Na2Ga2S3Se (Pm)

Na2Ga2S3Se was derived from In2Ga2S3Se (Pm; itself made from InS by substitution) by replacing In by Na.

GPAW relaxed the cell in PBE, with GPAW's PBE PAW data sets, plane waves to 550 eV, Gaussian smearing of 0.1 eV. A copy was also relaxed with the machine-learned potential PET-MAD-S 1.6.

Computing times, on virtual CPUs of a shared server
Method | k-points | One run
PBE (GPAW) | 8×10×4 | 2.9 min on 4 CPUs
PET-MAD-S 1.6 | n/a | under 1 s on 1 CPU
One run is the wall time to compute the 8-atom cell from scratch, at fixed geometry with those k-points, plus any analysis of its bands, orbitals and charges, which differs between methods.

An atom moved by 1.9 Å as the cell relaxed, so its bonds may not be those that it was built with. The cell's proportions changed by 35% as it relaxed. A machine-learned potential finds that this structure, once disturbed, distorts and gains at least 95 meV per atom. The density of states is a broadened average over interpolated bands, and can be 20% or more from the value at the Fermi level itself. The formation energy's elemental references include the S8 molecule.

Property | PBE | PET-MAD-S 1.6
Formation energy (eV/atom) | −0.547 | −0.666
Volume per atom (Å³) | 22.75 | 21.73
Density of states at E_F (states/eV per atom) | 0.12 | n/a

It has no band gap in PBE, and the states at the Fermi level are mainly Ga s, S p and Se p.

At 0 K, PET-MAD-S 1.6 finds it unstable, with imaginary vibration at the zone centre (down to 59i cm⁻¹).

The crystal is monoclinic (Pm). Its primitive cell in POSCAR format:
Na2Ga2S3Se
1.0
4.2724 0 0.4587
0 -3.8415 0
-0.9758 0 -11.1921
S Ga Se Na
3 2 1 2
Direct
0.6171 0.5 0.7977
0.7836 0 0.4011
0.0985 0 0.5698
0.0654 0.5 0.7041
0.1461 0 0.9157
0.2347 0.5 0.0892
0.291 0.5 0.3773
0.7635 0 0.1451